Crystal record: Rh2AgGa2 (P4/mbm)

The starting structure is a calculated one from the Alexandria database (agm002978330).

Method
We optimised the atoms and lattice with plane-wave r2SCAN in our DFT code, keeping the symmetry. For comparison we relaxed it with PBEsol (our DFT code) and the machine-learned potential PET-MAD-S 1.6.

Computing times, on virtual CPUs of a shared Intel Xeon server
Method | k-points | One run
r2SCAN (our DFT code) | 5×5×11 | 70 s on 1 CPU
r2SCAN (VASP) | 5×5×11 | not given
PBEsol (our DFT code) | 5×5×11 | 46 s on 1 CPU
r2SCAN+D3(BJ)-ATM (our DFT code) | 5×5×11 | 48 s on 1 CPU
HSE06 (our DFT code) | 5×5×10 | 54 s on 8 CPUs
HSEsol (our DFT code) | 5×5×10 | 54 s on 8 CPUs
PET-MAD-S 1.6 | n/a | under 1 s on 1 CPU
PBEsol+DMFT (w2dynamics) | 12×6×6 | not given
One run is the wall time to compute the 10-atom cell from scratch, at fixed geometry with those k-points, plus any analysis of its bands, orbitals and charges, which differs between methods. DMFT's k-points and times are for primitive cells, which can have fewer atoms, and one run covers its bands and all the iterations of its loop.

The density of states is a broadened average over interpolated bands, and can be 20% or more from the value at the Fermi level itself.

Structure
The crystal is tetragonal (P4/mbm). Its primitive cell in POSCAR format:
Rh2AgGa2
1.0
7.1249 0 0
0 7.1249 0
0 0 2.909
Ga Rh Ag
4 4 2
Direct
0.3575 0.8575 0.5
0.6425 0.1425 0.5
0.1425 0.3575 0.5
0.8575 0.6425 0.5
0.1528 0.6528 0
0.8472 0.3472 0
0.3472 0.1528 0
0.6528 0.8472 0
0 0 0.5
0.5 0.5 0.5

Properties
Formation energy (eV/atom): r2SCAN gives −0.486, PBEsol gives −0.465, PET-MAD-S 1.6 gives −0.518
Volume per atom (Å³): r2SCAN gives 14.77, PBEsol gives 14.54, PET-MAD-S 1.6 gives 14.66
Bulk modulus (GPa): PBEsol gives 177, PET-MAD-S 1.6 gives 157
Density of states at E_F (states/eV per atom): r2SCAN gives 0.34, PBEsol gives 0.38
Shear modulus (GPa): PBEsol gives 57, PET-MAD-S 1.6 gives 55
Debye temperature from elasticity (K): PBEsol gives 322, PET-MAD-S 1.6 gives 315
Highest phonon at Γ (cm⁻¹): PBEsol gives 278, PET-MAD-S 1.6 gives 269

It has no band gap in r2SCAN. It has none in HSE06 or HSEsol either. Dynamical mean-field theory (PBEsol+DMFT in w2dynamics; U = 4.5 eV and J = 0.67 eV on Rh d) describes the paramagnet at 600 K. Such results depend on U and J. The paramagnet is a Fermi liquid. It has a mass enhancement of 1.1 and no large unscreened d moment.

Stability
At 0 K, PBEsol finds no imaginary vibration at the zone centre.